Relaxed structures: WS2

Shear strain was applied to WS2 between [11-20] and [1-100]. The strain is the decrease of the right angle between them, in hundredths of a radian. Only the atoms relaxed in the strained cells.

WS2 (R3m), +1.2% shear strain between [11-20] and [1-100], relaxed in HSE06+D3 (VASP):
3
Lattice="1.5886 2.7327 0 1.556 -2.7139 0 -1.5668 0.8983 -6.3071" pbc="T T T"
S 0.001 0 -4.764
S 1.568 -0.898 -1.569
W -0.002 0 -0.013

WS2 (R3m), +1.2% shear strain between [11-20] and [1-100], relaxed in rVV10 (our DFT code):
3
Lattice="1.6248 2.7949 0 1.5914 -2.7756 0 -1.6025 0.9188 -6.2186" pbc="T T T"
S 0.001 0 -4.648
S 1.604 -0.919 -1.596
W 1.622 2.795 -0.012

WS2 (R3m), +1.2% shear strain between [11-20] and [1-100], relaxed in r2SCAN+D3(BJ) (our DFT code):
3
Lattice="1.6013 2.7545 0 1.5684 -2.7355 0 -1.5793 0.9055 -6.192" pbc="T T T"
S 0.001 0 -4.645
S 1.581 -0.906 -1.572
W -0.002 0 -0.012

WS2 (R3m), +1.2% shear strain between [11-20] and [1-100], relaxed in LDA (SIESTA):
3
Lattice="1.5838 2.7245 0 1.5513 -2.7057 0 -1.5621 0.8956 -5.9271" pbc="T T T"
S 0.001 0 -4.373
S 1.564 -0.896 -1.578
W 1.581 2.725 -0.012

WS2 (R3m), +2.4% shear strain between [11-20] and [1-100], relaxed in HSE06+D3 (VASP):
3
Lattice="1.605 2.7422 0 1.5396 -2.7044 0 -1.5614 0.8889 -6.3071" pbc="T T T"
S 0.002 0 -4.764
S 1.564 -0.889 -1.569
W 3.14 0.038 -0.013

WS2 (R3m), +2.4% shear strain between [11-20] and [1-100], relaxed in rVV10 (our DFT code):
3
Lattice="1.6415 2.8046 0 1.5746 -2.766 0 -1.5969 0.9091 -6.2186" pbc="T T T"
S 0.002 0 -4.648
S 1.6 -0.909 -1.596
W 3.211 0.039 -0.012

WS2 (R3m), +2.4% shear strain between [11-20] and [1-100], relaxed in r2SCAN+D3(BJ) (our DFT code):
3
Lattice="1.6178 2.764 0 1.5519 -2.726 0 -1.5738 0.896 -6.192" pbc="T T T"
S 0.002 0 -4.645
S 1.577 -0.896 -1.572
W 3.165 0.038 -0.012

WS2 (R3m), +2.4% shear strain between [11-20] and [1-100], relaxed in LDA (SIESTA):
3
Lattice="1.6001 2.7339 0 1.535 -2.6963 0 -1.5567 0.8862 -5.9271" pbc="T T T"
S 0.002 0 -4.373
S 1.56 -0.886 -1.578
W 3.13 0.038 -0.012

WS2 (R3m), +3.6% shear strain between [11-20] and [1-100], relaxed in HSE06+D3 (VASP):
3
Lattice="1.6213 2.7516 0 1.5233 -2.695 0 -1.556 0.8795 -6.3071" pbc="T T T"
S 0.003 0 -4.764
S 1.56 -0.88 -1.568
W 3.137 0.057 -0.013

WS2 (R3m), +3.6% shear strain between [11-20] and [1-100], relaxed in rVV10 (our DFT code):
3
Lattice="1.6582 2.8142 0 1.5579 -2.7563 0 -1.5914 0.8995 -6.2186" pbc="T T T"
S 0.003 0 -4.648
S 1.596 -0.9 -1.596
W 3.209 0.058 -0.012

WS2 (R3m), +3.6% shear strain between [11-20] and [1-100], relaxed in r2SCAN+D3(BJ) (our DFT code):
3
Lattice="1.6342 2.7735 0 1.5354 -2.7165 0 -1.5684 0.8865 -6.192" pbc="T T T"
S 0.003 0 -4.645
S 1.573 -0.887 -1.572
W 3.162 0.057 -0.012

WS2 (R3m), +3.6% shear strain between [11-20] and [1-100], relaxed in LDA (SIESTA):
3
Lattice="1.6164 2.7433 0 1.5187 -2.6869 0 -1.5513 0.8768 -5.9271" pbc="T T T"
S 0.003 0 -4.373
S 1.556 -0.877 -1.578
W 3.127 0.057 -0.012
